Relaxed structures: ZnSiN2

In ZnSiN2, one Si atom in 8 was replaced by Mo, Pd or Pb. All runs used one cell of 32 atoms, in which the atoms and the lattice relaxed.

Mo substituting for Si in ZnSiN2 (Pna21), 1 in 8, spin-polarized, relaxed in HSE06:
32
Lattice="-5.3152 0.0074 -5.0573 5.322 -0.0043 -5.0644 0.0103 -6.3021 -5.059" pbc="T T T"
N 0.595 -5.326 -13.107
Si -0.376 -3.953 -12.587
N -3.005 -5.654 -10.912
N 2.385 -5.704 -10.906
N -0.267 -3.783 -10.851
Zn 0.481 -5.512 -10.133
Zn -2.163 -3.966 -10.13
Zn 3.098 -3.951 -10.118
Si 0.399 -2.361 -10.099
N 0.296 -2.541 -8.344
N 0.593 -5.351 -8.102
N -2.089 -4.118 -8.089
N 3.264 -4.139 -8.06
Si -3.041 -5.507 -7.584
Si 2.27 -5.517 -7.6
Si -0.4 -3.982 -7.634
Zn -3.088 -2.368 -7.562
Zn 2.256 -2.378 -7.645
Zn -0.471 -0.763 -7.634
N -0.38 -3.913 -5.897
N 2.307 -2.211 -5.613
N -0.688 -0.809 -5.606
N -3.236 -2.183 -5.501
N 4.797 -0.943 -5.501
Mo 0.429 -2.334 -5.091
Si 3.116 -0.776 -5.066
Si -2.333 -0.737 -5.065
Zn 0.457 -5.518 -5.038
N -2.376 -0.596 -3.318
N 2.934 -0.624 -3.325
N 0.289 -2.516 -3.128
Zn -0.465 -0.759 -2.501

Mo substituting for Si in ZnSiN2 (Pna21), 1 in 8, spin-polarized, relaxed in PBEsol:
32
Lattice="-5.3082 0.0055 -5.0607 5.3152 -0.0044 -5.068 0.0093 -6.2675 -5.0637" pbc="T T T"
N 0.582 -5.313 -13.13
Si -0.384 -3.934 -12.599
N 2.371 -5.658 -10.907
N -3.009 -5.612 -10.914
N -0.278 -3.778 -10.854
Zn 0.48 -5.49 -10.133
Zn -2.164 -3.947 -10.13
Zn 3.095 -3.924 -10.118
Si 0.403 -2.35 -10.111
N 0.306 -2.516 -8.349
N 0.582 -5.335 -8.117
N -2.098 -4.082 -8.106
N 3.247 -4.103 -8.081
Si -3.044 -5.478 -7.589
Si 2.262 -5.487 -7.607
Si -0.406 -3.958 -7.643
Zn -3.084 -2.355 -7.566
Zn 2.248 -2.364 -7.64
Zn -0.467 -0.768 -7.627
N -0.389 -3.897 -5.898
N 2.313 -2.21 -5.627
N -0.676 -0.802 -5.618
N -3.223 -2.184 -5.52
N 4.8 -0.924 -5.521
Mo 0.438 -2.327 -5.09
Si 3.117 -0.768 -5.068
Si -2.324 -0.736 -5.067
Zn 0.457 -5.48 -5.035
N -2.362 -0.606 -3.313
N 2.943 -0.632 -3.32
N 0.299 -2.491 -3.126
Zn -0.465 -0.757 -2.502

Mo substituting for Si in ZnSiN2 (Pna21), 1 in 8, spin-polarized, relaxed in r2SCAN:
32
Lattice="-5.311 0.0074 -5.0612 5.3177 -0.0046 -5.0683 0.0105 -6.2888 -5.0631" pbc="T T T"
N 0.591 -5.319 -13.121
Si -0.379 -3.945 -12.595
N 2.38 -5.689 -10.914
N -3.008 -5.639 -10.92
N -0.271 -3.78 -10.857
Zn 0.48 -5.504 -10.138
Zn -2.165 -3.959 -10.136
Zn 3.094 -3.941 -10.123
Si 0.401 -2.357 -10.107
N 0.3 -2.533 -8.35
N 0.589 -5.343 -8.113
N -2.091 -4.105 -8.1
N 3.258 -4.127 -8.071
Si -3.041 -5.496 -7.589
Si 2.266 -5.506 -7.607
Si -0.403 -3.973 -7.641
Zn -3.083 -2.363 -7.566
Zn 2.255 -2.372 -7.647
Zn -0.468 -0.765 -7.635
N -0.389 -3.913 -5.904
N 2.319 -2.212 -5.625
N -0.687 -0.798 -5.618
N -3.23 -2.182 -5.509
N 4.798 -0.937 -5.509
Mo 0.433 -2.331 -5.09
Si 3.117 -0.773 -5.07
Si -2.33 -0.735 -5.069
Zn 0.455 -5.501 -5.038
N -2.371 -0.597 -3.32
N 2.935 -0.626 -3.328
N 0.294 -2.506 -3.119
Zn -0.463 -0.758 -2.501

Pd substituting for Si in ZnSiN2 (Pna21), 1 in 8, spin-polarized, relaxed in HSE06:
32
Lattice="-5.3178 -0.019 -5.0639 5.331 -0.0304 -5.0778 0.0135 -6.299 -5.1014" pbc="T T T"
N 0.598 -5.359 -13.166
Si -0.379 -3.99 -12.649
N -2.98 -5.703 -10.971
N 2.381 -5.743 -10.96
N -0.261 -3.825 -10.909
Zn 0.494 -5.557 -10.176
Zn -2.154 -4.033 -10.165
Zn 3.128 -3.978 -10.17
Si 0.398 -2.402 -10.144
N 0.298 -2.564 -8.394
N 0.605 -5.361 -8.153
N 3.272 -4.157 -8.114
N -2.085 -4.145 -8.134
Si 2.283 -5.536 -7.656
Si -0.393 -3.992 -7.675
Zn 2.237 -2.424 -7.656
Si -3.048 -5.522 -7.623
Zn -3.081 -2.399 -7.59
Zn -0.459 -0.82 -7.646
N -0.401 -3.93 -5.955
N 2.386 -2.266 -5.65
N -0.711 -0.849 -5.603
N -3.248 -2.218 -5.523
N 4.807 -0.947 -5.519
Zn 0.469 -5.484 -5.081
Pd 0.461 -2.3 -5.082
Si -2.361 -0.794 -5.053
Si 3.125 -0.803 -5.073
N -2.399 -0.62 -3.317
N 2.952 -0.642 -3.335
N 0.293 -2.458 -3.092
Zn -0.483 -0.735 -2.5

Pd substituting for Si in ZnSiN2 (Pna21), 1 in 8, spin-polarized, relaxed in PBEsol:
32
Lattice="-5.3244 -0.0066 -5.0703 5.3247 -0.0431 -5.0706 0.0219 -6.2593 -5.1014" pbc="T T T"
N 0.588 -5.344 -13.18
Si -0.382 -3.964 -12.658
N -3.011 -5.643 -10.965
N 2.37 -5.707 -10.947
N -0.272 -3.821 -10.906
Zn 0.486 -5.539 -10.171
Zn -2.151 -4.017 -10.156
Zn 3.131 -3.957 -10.159
Si 0.396 -2.39 -10.148
N 0.307 -2.531 -8.39
N -2.367 -0.662 -8.392
N 0.598 -5.337 -8.163
N -2.09 -4.102 -8.143
N 3.267 -4.123 -8.123
Si 2.278 -5.505 -7.653
Si -0.395 -3.962 -7.672
Si -3.05 -5.485 -7.626
Zn -3.081 -2.382 -7.585
Zn 2.229 -2.417 -7.635
Zn -0.472 -0.819 -7.633
N -0.399 -3.897 -5.944
N 2.397 -2.296 -5.641
N -0.735 -0.808 -5.633
N -3.242 -2.213 -5.54
N 4.806 -0.944 -5.53
Zn 0.465 -5.435 -5.075
Pd 0.48 -2.254 -5.097
Si -2.368 -0.778 -5.059
Si 3.12 -0.814 -5.064
N -2.389 -0.626 -3.31
N 0.326 -2.433 -3.087
Zn -0.483 -0.74 -2.505

Pd substituting for Si in ZnSiN2 (Pna21), 1 in 8, spin-polarized, relaxed in r2SCAN:
32
Lattice="-5.3219 -0.0108 -5.0683 5.3275 -0.036 -5.0743 0.0178 -6.2831 -5.1004" pbc="T T T"
N 0.595 -5.35 -13.17
Si -0.381 -3.98 -12.65
N -3 -5.676 -10.971
N 2.377 -5.732 -10.956
N -0.266 -3.82 -10.907
Zn 0.488 -5.55 -10.176
Zn -2.158 -4.024 -10.162
Zn 3.129 -3.967 -10.164
Si 0.397 -2.395 -10.144
N 0.3 -2.552 -8.392
N 0.603 -5.35 -8.159
N -2.087 -4.129 -8.139
N 3.271 -4.146 -8.115
Si 2.28 -5.524 -7.655
Si -0.394 -3.981 -7.674
Si -3.049 -5.507 -7.624
Zn -3.08 -2.391 -7.589
Zn 2.235 -2.42 -7.645
Zn -0.466 -0.82 -7.639
N -0.405 -3.925 -5.953
N 2.404 -2.279 -5.649
N -0.733 -0.812 -5.626
N -3.247 -2.212 -5.528
N 4.809 -0.947 -5.52
Zn 0.464 -5.46 -5.075
Pd 0.469 -2.272 -5.089
Si -2.368 -0.782 -5.058
Si 3.126 -0.807 -5.069
N -2.397 -0.62 -3.318
N 2.952 -0.646 -3.332
N 0.309 -2.452 -3.078
Zn -0.481 -0.739 -2.504

Pb substituting for Si in ZnSiN2 (Pna21), 1 in 8, relaxed in HSE06:
32
Lattice="-5.3366 0.0069 -5.0939 5.3346 -0.008 -5.0918 0.0079 -6.3358 -5.0935" pbc="T T T"
N 0.592 -5.341 -13.204
Si -0.383 -3.983 -12.642
N 2.37 -5.765 -10.993
N -3.04 -5.68 -11.001
N -0.265 -3.806 -10.909
Zn 0.479 -5.523 -10.195
Zn -2.158 -4.01 -10.197
Zn 3.071 -4.011 -10.185
Si 0.396 -2.38 -10.153
N 0.295 -2.557 -8.392
N 0.591 -5.379 -8.167
N -2.104 -4.141 -8.154
N 3.283 -4.176 -8.112
Si 2.269 -5.553 -7.66
Si -0.41 -4.011 -7.695
Zn 2.277 -2.395 -7.722
Zn -0.49 -0.752 -7.722
Si -3.057 -5.537 -7.647
Zn -3.078 -2.384 -7.571
N -0.452 -4.028 -5.968
N 2.407 -2.25 -5.695
N -0.733 -0.707 -5.705
N -3.239 -2.192 -5.513
N 4.812 -0.956 -5.507
Zn 0.453 -5.561 -5.075
Pb 0.411 -2.348 -5.095
Si 3.123 -0.79 -5.101
Si -2.354 -0.72 -5.107
N -2.381 -0.59 -3.354
N 2.922 -0.637 -3.358
N 0.3 -2.501 -3.013
Zn -0.477 -0.734 -2.472
